Relaxed structures: Nb2WMo2S10

In a sheet of Nb2WMo2S10, one Mo atom in 4 (site 2 of 2) was replaced by V, Fe or Re. All runs used one cell of 30 atoms, in which the atoms and the in-plane lattice relaxed.

A sheet of Nb2WMo2S10, relaxed in r2SCAN:
30
Lattice="1.6339 14.1441 0 -6.534 -0.0002 0 0 0 16.1662" pbc="T T F"
S -3.267 3.791 6.529
S 0 3.791 6.529
S -3.267 9.49 6.528
S 0 9.49 6.528
S -4.9 0.876 6.556
S -1.633 0.876 6.556
S -4.9 6.583 6.56
S -1.633 6.583 6.56
S -4.9 12.251 6.552
S -1.633 12.251 6.552
Nb -4.9 2.846 8.083
Nb -1.633 2.846 8.083
Mo -3.267 5.641 8.083
Mo 0 5.641 8.083
Nb -4.9 8.534 8.083
Nb -1.633 8.534 8.083
Mo -3.267 11.342 8.083
Mo 0 11.342 8.083
W -4.9 14.089 8.083
W -1.633 14.089 8.083
S -4.9 0.876 9.61
S -1.633 0.876 9.61
S -3.267 3.791 9.636
S 0 3.791 9.636
S -4.9 6.583 9.606
S -1.633 6.583 9.606
S -3.267 9.49 9.637
S 0 9.49 9.637
S -4.9 12.251 9.614
S -1.633 12.251 9.614

A sheet of Nb2WMo2S10, relaxed in PBEsol:
30
Lattice="1.6119 13.954 0 -6.4467 -0.0001 0 0 0 16.1662" pbc="T T F"
S -4.835 0.869 6.547
S -1.612 0.869 6.547
S -3.223 3.744 6.524
S 0 3.744 6.524
S -3.223 9.362 6.522
S 0 9.362 6.522
S -4.835 12.082 6.545
S -1.612 12.082 6.545
S -4.835 6.494 6.553
S -1.612 6.494 6.553
Nb -4.835 2.806 8.083
Nb -1.612 2.806 8.083
Mo -3.223 5.569 8.083
Mo 0 5.569 8.083
Nb -4.835 8.414 8.083
Nb -1.611 8.414 8.083
Mo -3.223 11.186 8.083
Mo 0 11.186 8.083
W -4.835 13.903 8.083
W -1.611 13.903 8.083
S -4.835 0.869 9.619
S -1.612 0.869 9.619
S -3.223 3.744 9.641
S 0 3.744 9.641
S -4.835 6.494 9.613
S -1.612 6.494 9.613
S -3.223 9.362 9.644
S 0 9.362 9.644
S -4.835 12.082 9.62
S -1.612 12.082 9.62

A sheet of Nb2WMo2S10, relaxed in r2SCAN+D3(BJ)-ATM:
30
Lattice="1.6283 14.0961 0 -6.5116 -0.0002 0 0 0 16.1662" pbc="T T F"
S -3.256 3.778 6.527
S 0 3.778 6.527
S -3.256 9.458 6.526
S 0 9.458 6.526
S -4.883 12.209 6.55
S -1.628 12.209 6.55
S -4.884 0.874 6.554
S -1.628 0.875 6.554
S -4.884 6.56 6.558
S -1.628 6.561 6.558
Nb -4.884 2.837 8.083
Nb -1.628 2.837 8.083
Mo -3.256 5.622 8.083
Mo 0 5.622 8.083
Nb -4.883 8.504 8.083
Nb -1.628 8.504 8.083
Mo -3.255 11.303 8.083
Mo 0 11.303 8.083
W -4.883 14.041 8.083
W -1.627 14.041 8.083
S -4.884 0.874 9.612
S -1.628 0.875 9.612
S -3.256 3.778 9.639
S 0 3.778 9.639
S -4.884 6.56 9.608
S -1.628 6.561 9.608
S -3.256 9.458 9.639
S 0 9.458 9.639
S -4.883 12.209 9.616
S -1.628 12.209 9.616

A sheet of Nb2WMo2S10, relaxed in HSE06:
30
Lattice="1.6199 14.0235 0 -6.4792 -0.0001 0 0 0 16.1662" pbc="T T F"
S -3.24 3.762 6.533
S 0 3.762 6.533
S -3.24 9.411 6.533
S 0 9.411 6.533
S -4.859 0.871 6.56
S -1.62 0.871 6.56
S -4.859 6.523 6.566
S -1.62 6.523 6.566
S -4.859 12.14 6.555
S -1.62 12.14 6.555
Nb -4.859 2.832 8.083
Nb -1.62 2.832 8.083
Mo -3.239 5.591 8.083
Mo 0 5.591 8.083
Nb -4.859 8.465 8.083
Nb -1.62 8.465 8.083
Mo -3.24 11.243 8.083
Mo 0 11.243 8.083
W -4.859 13.966 8.083
W -1.62 13.966 8.083
S -4.859 0.871 9.605
S -1.62 0.871 9.605
S -3.24 3.762 9.633
S 0 3.762 9.633
S -4.859 6.523 9.599
S -1.62 6.523 9.599
S -3.24 9.411 9.632
S 0 9.411 9.632
S -4.859 12.14 9.61
S -1.62 12.14 9.61

V substituting for Mo (site 2 of 2) in a sheet of Nb2WMo2S10, 1 in 4, relaxed in r2SCAN:
30
Lattice="1.6313 14.1231 0 -6.5234 -0.0002 0 0 0 16.1662" pbc="T T F"
S -3.262 3.797 6.53
S 0 3.813 6.537
S -3.262 9.484 6.504
S 0.001 9.459 6.533
S -1.629 12.229 6.549
S -4.889 0.876 6.554
S -1.635 0.879 6.553
S -4.932 6.561 6.589
S -1.59 6.562 6.588
S -4.894 12.237 6.55
Nb -4.904 2.844 8.083
Nb -1.62 2.843 8.083
Mo -3.261 5.634 8.083
V -0.001 5.598 8.083
Nb -4.856 8.525 8.083
Nb -1.666 8.526 8.083
Mo -3.262 11.326 8.083
Mo 0.001 11.32 8.083
W -4.893 14.077 8.083
W -1.63 14.063 8.083
S -4.889 0.876 9.612
S -1.635 0.879 9.613
S -3.262 3.797 9.635
S 0 3.813 9.629
S -4.932 6.561 9.577
S -1.59 6.562 9.577
S 0.001 9.459 9.633
S -4.894 12.237 9.615
S -1.629 12.229 9.617
S -3.262 9.484 9.661

V substituting for Mo (site 2 of 2) in a sheet of Nb2WMo2S10, 1 in 4, relaxed in PBEsol:
30
Lattice="1.6092 13.9349 0 -6.4375 0.0001 0 0 0 16.1662" pbc="T T F"
S -4.828 0.868 6.543
S -1.61 0.869 6.542
S -3.219 3.747 6.52
S 0 3.769 6.545
S 0 9.339 6.522
S -3.219 9.355 6.508
S -4.829 12.068 6.544
S -1.608 12.066 6.544
S -4.865 6.47 6.582
S -1.573 6.47 6.583
Nb -4.829 2.8 8.083
Nb -1.609 2.799 8.083
V 0.001 5.541 8.083
Mo -3.22 5.564 8.083
Nb -4.808 8.404 8.083
Nb -1.629 8.405 8.083
Mo -3.219 11.172 8.083
Mo 0 11.164 8.083
W -4.83 13.89 8.083
W -1.608 13.888 8.083
S -4.828 0.868 9.622
S -1.61 0.869 9.624
S -3.219 3.747 9.646
S 0 3.769 9.621
S -4.865 6.47 9.584
S -1.573 6.47 9.583
S 0 9.339 9.644
S -4.829 12.068 9.622
S -1.608 12.066 9.622
S -3.219 9.355 9.658

V substituting for Mo (site 2 of 2) in a sheet of Nb2WMo2S10, 1 in 4, relaxed in HSE06:
30
Lattice="1.6192 13.978 0 -6.4739 -0.0003 0 0 0 16.1662" pbc="T T F"
S -3.237 3.735 6.529
S 0 3.796 6.505
S -3.239 9.388 6.507
S 0.002 9.361 6.536
S -1.616 12.09 6.549
S -4.842 0.879 6.561
S -1.632 0.881 6.561
S -4.887 6.487 6.604
S -1.586 6.489 6.605
S -4.857 12.12 6.556
Nb -4.892 2.848 8.083
Nb -1.58 2.847 8.083
Mo -3.236 5.527 8.083
V 0 5.482 8.083
Nb -4.824 8.447 8.083
Nb -1.648 8.448 8.083
Mo -3.241 11.208 8.083
Mo 0.005 11.208 8.083
W -1.618 13.902 8.083
W -4.855 13.955 8.083
S -4.842 0.879 9.605
S -1.632 0.881 9.605
S -3.237 3.735 9.637
S -4.887 6.487 9.561
S -1.586 6.489 9.561
S 0.002 9.361 9.629
S -4.857 12.12 9.609
S -1.616 12.09 9.616
S 0 3.796 9.66
S -3.239 9.388 9.659

Fe substituting for Mo (site 2 of 2) in a sheet of Nb2WMo2S10, 1 in 4, relaxed in r2SCAN:
30
Lattice="1.6257 14.0224 0 -6.5038 0.0001 0 0 0 16.1662" pbc="T T F"
S -4.882 0.891 6.54
S -1.622 0.89 6.54
S -3.252 3.788 6.518
S -3.252 9.378 6.508
S -0.001 9.385 6.515
S 0 3.836 6.573
S -4.952 6.481 6.612
S -1.552 6.48 6.612
S -4.876 12.148 6.556
S -1.628 12.155 6.556
Nb -4.881 2.821 8.083
Nb -1.622 2.821 8.083
Mo -3.252 5.594 8.083
Fe 0 5.572 8.083
Nb -4.882 8.442 8.083
Nb -1.623 8.441 8.083
Mo -3.251 11.225 8.083
Mo -0.002 11.241 8.083
W -4.878 13.99 8.083
W -1.626 14.002 8.083
S -4.882 0.891 9.626
S -1.622 0.89 9.625
S -3.252 3.788 9.648
S 0 3.836 9.593
S -4.952 6.481 9.554
S -1.552 6.48 9.554
S -4.876 12.148 9.61
S -1.628 12.155 9.609
S -3.252 9.378 9.657
S -0.001 9.385 9.651

Fe substituting for Mo (site 2 of 2) in a sheet of Nb2WMo2S10, 1 in 4, relaxed in PBEsol:
30
Lattice="1.6037 13.818 0 -6.4159 0.0001 0 0 0 16.1662" pbc="T T F"
S -4.817 0.886 6.533
S -1.599 0.886 6.533
S -3.208 3.731 6.51
S -3.207 9.233 6.504
S -0.001 9.249 6.506
S -4.809 11.966 6.55
S 0 3.8 6.562
S -4.895 6.376 6.608
S -1.521 6.375 6.607
S -1.607 11.973 6.55
Nb -4.819 2.792 8.083
Nb -1.597 2.792 8.083
Mo -3.208 5.504 8.083
Fe 0 5.493 8.083
Nb -4.824 8.313 8.083
Nb -1.593 8.312 8.083
Mo -3.207 11.053 8.083
Mo -0.001 11.072 8.083
W -4.812 13.791 8.083
W -1.604 13.804 8.083
S -4.817 0.886 9.633
S -1.599 0.886 9.633
S 0 3.8 9.604
S -4.895 6.376 9.558
S -1.521 6.375 9.558
S -4.809 11.966 9.616
S -1.607 11.973 9.615
S -3.208 3.731 9.656
S -3.207 9.233 9.662
S -0.001 9.249 9.66

Fe substituting for Mo (site 2 of 2) in a sheet of Nb2WMo2S10, 1 in 4, relaxed in HSE06:
30
Lattice="1.6066 13.8937 0 -6.4318 0.0007 0 0 0 16.1662" pbc="T T F"
S -4.811 0.886 6.55
S -3.216 3.757 6.531
S 0 3.809 6.54
S -3.219 9.296 6.503
S 0.001 9.294 6.512
S -1.61 12.007 6.549
S -1.621 0.884 6.551
S -4.901 6.433 6.607
S -1.531 6.433 6.609
S -4.824 12.04 6.553
Nb -4.872 2.819 8.083
Nb -1.559 2.821 8.083
Fe 0.001 5.502 8.083
Mo -3.217 5.554 8.083
Nb -4.819 8.36 8.083
Nb -1.615 8.361 8.083
Mo -3.227 11.126 8.083
Mo 0.009 11.129 8.083
W -1.609 13.817 8.083
W -4.826 13.879 8.083
S -4.811 0.886 9.616
S -1.621 0.884 9.615
S -3.216 3.757 9.635
S 0 3.809 9.626
S -4.901 6.433 9.558
S -1.531 6.433 9.556
S -4.824 12.04 9.612
S -1.61 12.007 9.617
S -3.219 9.296 9.663
S 0.001 9.294 9.654

Re substituting for Mo (site 2 of 2) in a sheet of Nb2WMo2S10, 1 in 4, relaxed in r2SCAN:
30
Lattice="1.6291 14.0992 0 -6.5141 -0.0003 0 0 0 16.1662" pbc="T T F"
S -1.629 0.886 6.549
S -3.257 3.772 6.526
S 0 3.817 6.531
S -3.257 9.438 6.531
S 0 9.459 6.515
S -4.885 0.885 6.551
S -4.896 6.545 6.565
S -1.618 6.546 6.565
S -4.883 12.217 6.557
S -1.63 12.215 6.555
Nb -4.895 2.839 8.083
Nb -1.619 2.837 8.083
Mo -3.256 5.601 8.083
Re 0 5.639 8.083
Nb -4.91 8.495 8.083
Nb -1.603 8.494 8.083
Mo -3.256 11.292 8.083
Mo 0 11.307 8.083
W -4.886 14.062 8.083
W -1.627 14.058 8.083
S -4.885 0.885 9.615
S -1.629 0.886 9.616
S -3.257 3.772 9.639
S 0 3.817 9.634
S -4.896 6.545 9.601
S -1.618 6.546 9.601
S -3.257 9.438 9.635
S -4.883 12.217 9.609
S -1.63 12.215 9.61
S 0 9.459 9.651

Re substituting for Mo (site 2 of 2) in a sheet of Nb2WMo2S10, 1 in 4, relaxed in PBEsol:
30
Lattice="1.6074 13.9123 0 -6.4288 -0.0001 0 0 0 16.1662" pbc="T T F"
S -4.823 0.877 6.542
S -1.606 0.877 6.542
S -3.214 3.73 6.52
S 0 3.765 6.525
S -3.214 9.315 6.523
S 0 9.332 6.51
S -4.82 12.046 6.548
S -1.609 12.049 6.548
S -4.832 6.46 6.556
S -1.596 6.46 6.556
Nb -4.827 2.802 8.083
Nb -1.602 2.801 8.083
Mo -3.214 5.535 8.083
Re 0 5.564 8.083
Nb -4.842 8.379 8.083
Nb -1.586 8.378 8.083
Mo -3.213 11.14 8.083
Mo -0.001 11.152 8.083
W -4.822 13.872 8.083
W -1.607 13.875 8.083
S -4.823 0.877 9.623
S -1.606 0.877 9.624
S -3.214 3.73 9.646
S 0 3.765 9.641
S -4.832 6.46 9.609
S -1.596 6.46 9.61
S -3.214 9.315 9.642
S -4.82 12.046 9.617
S -1.609 12.049 9.618
S 0 9.332 9.656

Re substituting for Mo (site 2 of 2) in a sheet of Nb2WMo2S10, 1 in 4, relaxed in r2SCAN+D3(BJ)-ATM:
30
Lattice="1.6232 14.0503 0 -6.4917 -0.0001 0 0 0 16.1662" pbc="T T F"
S -4.869 0.883 6.549
S -1.623 0.883 6.547
S -3.246 3.76 6.524
S 0 3.803 6.529
S -3.246 9.405 6.529
S 0 9.426 6.513
S -4.879 6.524 6.562
S -1.612 6.524 6.562
S -4.867 12.173 6.553
S -1.625 12.172 6.552
Nb -4.877 2.829 8.083
Nb -1.614 2.827 8.083
Mo -3.245 5.584 8.083
Re 0 5.62 8.083
Nb -4.893 8.465 8.083
Nb -1.598 8.465 8.083
Mo -3.245 11.253 8.083
Mo 0 11.267 8.083
W -4.869 14.011 8.083
W -1.622 14.009 8.083
S -4.869 0.883 9.617
S -1.623 0.883 9.618
S -3.246 3.76 9.642
S 0 3.803 9.636
S -4.879 6.524 9.603
S -1.612 6.524 9.604
S -3.246 9.405 9.637
S -4.867 12.173 9.612
S -1.625 12.172 9.613
S 0 9.426 9.653

Re substituting for Mo (site 2 of 2) in a sheet of Nb2WMo2S10, 1 in 4, relaxed in HSE06:
30
Lattice="1.6154 13.9722 0 -6.46 -0.0002 0 0 0 16.1662" pbc="T T F"
S -3.23 3.73 6.539
S 0 3.793 6.52
S -3.231 9.355 6.537
S 0.002 9.376 6.516
S -4.835 0.879 6.554
S -1.626 0.879 6.553
S -4.85 6.485 6.569
S -1.609 6.486 6.569
S -4.843 12.111 6.56
S -1.616 12.087 6.555
Nb -4.881 2.82 8.083
Nb -1.579 2.819 8.083
Mo -3.23 5.546 8.083
Re 0 5.594 8.083
Nb -4.872 8.422 8.083
Nb -1.585 8.422 8.083
Mo -3.236 11.191 8.083
Mo 0.006 11.204 8.083
W -1.614 13.905 8.083
W -4.846 13.953 8.083
S -4.835 0.879 9.611
S -1.626 0.879 9.612
S -3.23 3.73 9.626
S 0 3.793 9.646
S -4.85 6.485 9.597
S -1.609 6.486 9.597
S -3.231 9.355 9.628
S 0.002 9.376 9.649
S -4.843 12.111 9.606
S -1.616 12.087 9.611
